Relaxed structures: InRhF6

Sheets with different numbers of (010) layers were taken from layered InRhF6, stacked as in the bulk. Indices refer to the conventional cell of the ordered crystal (C2/m). Each sheet stands free in vacuum, and its atoms and in-plane lattice relaxed.

A sheet of InRhF6 (C2/m), 1 layer, unstable to distortion according to a learned potential, relaxed in HSE06+D3 (VASP):
8
Lattice="5.1428 -0.0387 0 -1.1719 5.0077 0 0 0 15.589" pbc="T T F"
F 1.04 1.302 6.518
F 2.931 3.668 6.518
In 0 0 7.794
F 3.523 1.256 7.794
Rh 1.985 2.485 7.794
F 0.448 3.713 7.794
F 1.04 1.302 9.071
F 2.931 3.668 9.071

A sheet of InRhF6 (C2/m), 1 layer, unstable to distortion according to a learned potential, relaxed in rVV10 (our DFT code):
8
Lattice="5.2229 -0.0481 0 -1.1987 5.0837 0 0 0 15.589" pbc="T T F"
F 1.052 1.316 6.488
F 2.972 3.719 6.488
In 0 0 7.794
F 3.58 1.265 7.794
Rh 2.012 2.518 7.794
F 0.444 3.771 7.794
F 1.052 1.316 9.101
F 2.972 3.719 9.101

A sheet of InRhF6 (C2/m), 1 layer, unstable to distortion according to a learned potential, relaxed in r2SCAN+D3(BJ) (our DFT code):
8
Lattice="5.139 -0.0498 0 -1.1819 5.0015 0 0 0 15.589" pbc="T T F"
F 1.033 1.293 6.51
F 2.924 3.659 6.51
In 0 0 7.794
F 3.522 1.243 7.794
Rh 1.979 2.476 7.794
F 0.436 3.709 7.794
F 1.033 1.293 9.079
F 2.924 3.659 9.079

A sheet of InRhF6 (C2/m), 2 layers, relaxed in HSE06+D3 (VASP):
16
Lattice="5.1528 -0.0285 0 -1.1643 5 0 0 0 19.6878" pbc="T T F"
F 1.061 1.289 6.413
F 2.927 3.683 6.413
In 0 0 7.691
F 3.552 1.284 7.663
Rh 1.994 2.486 7.682
F 0.437 3.687 7.663
F 1.075 1.281 8.959
F 2.914 3.69 8.959
F 3.651 1.267 10.728
F 0.337 3.705 10.728
In 2.576 -0.014 11.997
F 0.975 1.298 12.025
Rh -0.582 2.5 12.005
F 3.013 3.673 12.025
F 3.638 1.274 13.274
F 0.351 3.697 13.274

A sheet of InRhF6 (C2/m), 2 layers, relaxed in rVV10 (our DFT code):
16
Lattice="5.2273 -0.0233 0 -1.1756 5.0695 0 0 0 19.6878" pbc="T T F"
F 1.121 1.264 6.508
F 2.931 3.782 6.508
F 3.674 1.384 7.741
F 0.378 3.662 7.741
In 0 0 7.825
Rh 2.026 2.523 7.793
F 1.147 1.263 9.109
F 2.905 3.783 9.109
F 3.761 1.251 10.579
F 0.291 3.795 10.579
In 2.614 -0.012 11.863
F 1.06 1.395 11.947
Rh -0.588 2.535 11.894
F 2.991 3.651 11.947
F 3.734 1.253 13.18
F 0.317 3.793 13.18

A sheet of InRhF6 (C2/m), 2 layers, relaxed in r2SCAN+D3(BJ) (our DFT code):
16
Lattice="5.1465 -0.0308 0 -1.1651 4.9921 0 0 0 19.6878" pbc="T T F"
F 1.08 1.26 6.529
F 2.902 3.702 6.529
In 0 0 7.82
F 3.584 1.318 7.755
Rh 1.991 2.481 7.796
F 0.398 3.644 7.755
F 1.103 1.255 9.088
F 2.879 3.707 9.088
F 3.676 1.239 10.6
F 0.306 3.722 10.6
In 2.573 -0.015 11.868
F 1.011 1.333 11.933
Rh -0.583 2.496 11.891
F 2.971 3.628 11.933
F 3.653 1.244 13.159
F 0.328 3.717 13.159

A sheet of InRhF6 (C2/m), 3 layers, relaxed in HSE06+D3 (VASP):
24
Lattice="5.1559 -0.0233 0 -1.16 4.9989 0 0 0 23.7865" pbc="T T F"
F 1.065 1.287 6.363
F 2.931 3.688 6.363
In 0 0 7.64
F 3.558 1.291 7.61
Rh 1.998 2.488 7.629
F 0.438 3.685 7.61
F 1.08 1.281 8.905
F 2.915 3.695 8.905
F 3.674 1.254 10.623
F 0.322 3.721 10.623
In 2.578 -0.012 11.893
F 1 1.328 11.893
Rh -0.58 2.499 11.893
F 2.996 3.647 11.893
F 3.674 1.254 13.163
F 0.322 3.721 13.163
F 1.08 1.281 14.882
F 2.915 3.695 14.882
In 0 0 16.147
F 3.558 1.291 16.177
Rh 1.998 2.488 16.158
F 0.438 3.685 16.177
F 1.065 1.287 17.424
F 2.931 3.688 17.424

A sheet of InRhF6 (C2/m), 3 layers, relaxed in rVV10 (our DFT code):
24
Lattice="5.2275 -0.0171 0 -1.1697 5.0667 0 0 0 23.7865" pbc="T T F"
F 1.123 1.264 6.498
F 2.934 3.785 6.498
F 3.679 1.391 7.738
F 0.379 3.659 7.738
In 0 0 7.815
Rh 2.029 2.525 7.783
F 1.149 1.265 9.097
F 2.909 3.785 9.097
F 3.78 1.234 10.594
F 0.278 3.816 10.594
In 2.614 -0.009 11.893
F 1.09 1.433 11.893
Rh -0.585 2.533 11.893
F 2.968 3.617 11.893
F 3.78 1.234 13.192
F 0.278 3.816 13.192
F 1.149 1.265 14.69
F 2.909 3.785 14.69
In 0 0 15.971
F 3.679 1.391 16.049
Rh 2.029 2.525 16.003
F 0.379 3.659 16.049
F 1.123 1.264 17.288
F 2.934 3.785 17.288

A sheet of InRhF6 (C2/m), 3 layers, relaxed in r2SCAN+D3(BJ) (our DFT code):
24
Lattice="5.1472 -0.0251 0 -1.1598 4.9892 0 0 0 23.7865" pbc="T T F"
F 1.083 1.258 6.523
F 2.904 3.706 6.523
In 0 0 7.815
F 3.59 1.326 7.753
Rh 1.994 2.482 7.79
F 0.397 3.638 7.753
F 1.106 1.256 9.08
F 2.881 3.708 9.08
F 3.698 1.223 10.615
F 0.29 3.742 10.615
In 2.574 -0.013 11.893
F 1.041 1.37 11.893
Rh -0.58 2.495 11.893
F 2.946 3.594 11.893
F 3.698 1.223 13.171
F 0.29 3.742 13.171
F 1.106 1.256 14.707
F 2.881 3.708 14.707
In 0 0 15.971
F 3.59 1.326 16.033
Rh 1.994 2.482 15.997
F 0.397 3.638 16.033
F 1.083 1.258 17.263
F 2.904 3.706 17.263
